Relaxed structures: TiNb2Mo

Films of TiNb2Mo with (110) faces were cut to different thicknesses. Each has the bulk's composition, and bare surfaces. The in-plane lattice was held at the bulk's, and all atoms relaxed.

TiNb2Mo (Fm-3m), relaxed in PBEsol:
{"group": "Fm-3m", "cell": {"a": 6.413}, "sites": [["Mo", "4b", 0, 0, 0.5], ["Nb", "8c", 0.25, 0.25, 0.25], ["Ti", "4a", 0, 0, 0]]}

The (110) surface of TiNb2Mo (Fm-3m), 4.5 Å film, relaxed in r2SCAN:
8
Lattice="4.5769 0 0 0 6.4727 0 0 0 15.2658" pbc="T T F"
Nb 0 1.557 6.506
Ti 2.288 3.236 6.522
Nb 0 4.916 6.506
Mo 2.288 0 6.827
Mo 0 3.236 8.439
Ti 0 0 8.744
Nb 2.288 1.68 8.76
Nb 2.288 4.793 8.76

The (110) surface of TiNb2Mo (Fm-3m), 4.5 Å film, relaxed in PBEsol:
8
Lattice="4.5344 0 0 0 6.4126 0 0 0 15.2658" pbc="T T F"
Nb 0 1.543 6.519
Ti 2.267 3.206 6.519
Nb 0 4.87 6.519
Mo 2.267 0 6.815
Mo 0 3.206 8.451
Ti 0 0 8.746
Nb 2.267 1.664 8.747
Nb 2.267 4.749 8.747

The (110) surface of TiNb2Mo (Fm-3m), 6.8 Å film, relaxed in r2SCAN:
12
Lattice="4.5769 0 0 0 6.4727 0 0 0 17.5315" pbc="T T F"
Nb 0 1.617 6.512
Ti 2.288 3.236 6.465
Nb 0 4.856 6.512
Mo 2.288 0 6.673
Ti 0 0 8.766
Nb 2.288 1.619 8.766
Mo 0 3.236 8.766
Nb 2.288 4.854 8.766
Mo 2.288 0 10.858
Nb 0 1.617 11.02
Nb 0 4.856 11.02
Ti 2.288 3.236 11.067

The (110) surface of TiNb2Mo (Fm-3m), 6.8 Å film, relaxed in PBEsol:
12
Lattice="4.5344 0 0 0 6.4126 0 0 0 17.5315" pbc="T T F"
Nb 0 1.599 6.534
Ti 2.267 3.206 6.474
Nb 0 4.814 6.534
Mo 2.267 0 6.677
Ti 0 0 8.766
Nb 2.267 1.608 8.766
Mo 0 3.206 8.766
Nb 2.267 4.805 8.766
Mo 2.267 0 10.854
Nb 0 1.599 10.998
Nb 0 4.814 10.998
Ti 2.267 3.206 11.057

The (110) surface of TiNb2Mo (Fm-3m), 9.1 Å film, relaxed in r2SCAN:
16
Lattice="4.5769 0 0 0 6.4727 0 0 0 19.7973" pbc="T T F"
Nb 0 1.614 6.542
Ti 2.288 3.236 6.452
Nb 0 4.858 6.542
Mo 2.288 0 6.707
Mo 0 3.236 8.728
Ti 0 0 8.755
Nb 2.288 1.608 8.751
Nb 2.288 4.865 8.751
Nb 0 1.628 11.046
Ti 2.288 3.236 11.042
Nb 0 4.845 11.046
Mo 2.288 0 11.069
Mo 0 3.236 13.091
Ti 0 0 13.345
Nb 2.288 1.622 13.255
Nb 2.288 4.851 13.255

The (110) surface of TiNb2Mo (Fm-3m), 9.1 Å film, relaxed in PBEsol:
16
Lattice="4.5344 0 0 0 6.4126 0 0 0 19.7973" pbc="T T F"
Ti 2.267 3.206 6.475
Nb 0 1.593 6.567
Nb 0 4.819 6.567
Mo 2.267 0 6.72
Mo 0 3.206 8.732
Ti 0 0 8.767
Nb 2.267 1.599 8.759
Nb 2.267 4.814 8.759
Nb 0 1.607 11.039
Ti 2.267 3.206 11.03
Nb 0 4.805 11.039
Mo 2.267 0 11.065
Mo 0 3.206 13.077
Nb 2.267 1.613 13.23
Nb 2.267 4.8 13.23
Ti 0 0 13.322

The (110) surface of TiNb2Mo (Fm-3m), 11.3 Å film, relaxed in r2SCAN:
20
Lattice="4.5769 0 0 0 6.4727 0 0 0 22.0631" pbc="T T F"
Ti 2.288 3.236 6.437
Nb 0 1.604 6.52
Nb 0 4.868 6.52
Mo 2.288 0 6.685
Ti 0 0 8.727
Nb 2.288 1.616 8.748
Mo 0 3.236 8.724
Nb 2.288 4.856 8.748
Mo 2.288 0 11.032
Nb 0 1.635 11.032
Ti 2.288 3.236 11.032
Nb 0 4.838 11.032
Ti 0 0 13.336
Nb 2.288 1.616 13.315
Mo 0 3.236 13.34
Nb 2.288 4.856 13.315
Mo 2.288 0 15.378
Nb 0 1.604 15.543
Nb 0 4.868 15.543
Ti 2.288 3.236 15.626

The (110) surface of TiNb2Mo (Fm-3m), 11.3 Å film, relaxed in PBEsol:
20
Lattice="4.5344 0 0 0 6.4126 0 0 0 22.0631" pbc="T T F"
Ti 2.267 3.206 6.474
Nb 0 1.582 6.557
Nb 0 4.83 6.557
Mo 2.267 0 6.704
Mo 0 3.206 8.742
Ti 0 0 8.752
Nb 2.267 1.604 8.765
Nb 2.267 4.809 8.765
Mo 2.267 0 11.032
Nb 0 1.617 11.032
Ti 2.267 3.206 11.032
Nb 0 4.795 11.032
Ti 0 0 13.311
Nb 2.267 1.604 13.298
Mo 0 3.206 13.321
Nb 2.267 4.809 13.298
Mo 2.267 0 15.359
Nb 0 1.582 15.506
Nb 0 4.83 15.506
Ti 2.267 3.206 15.589
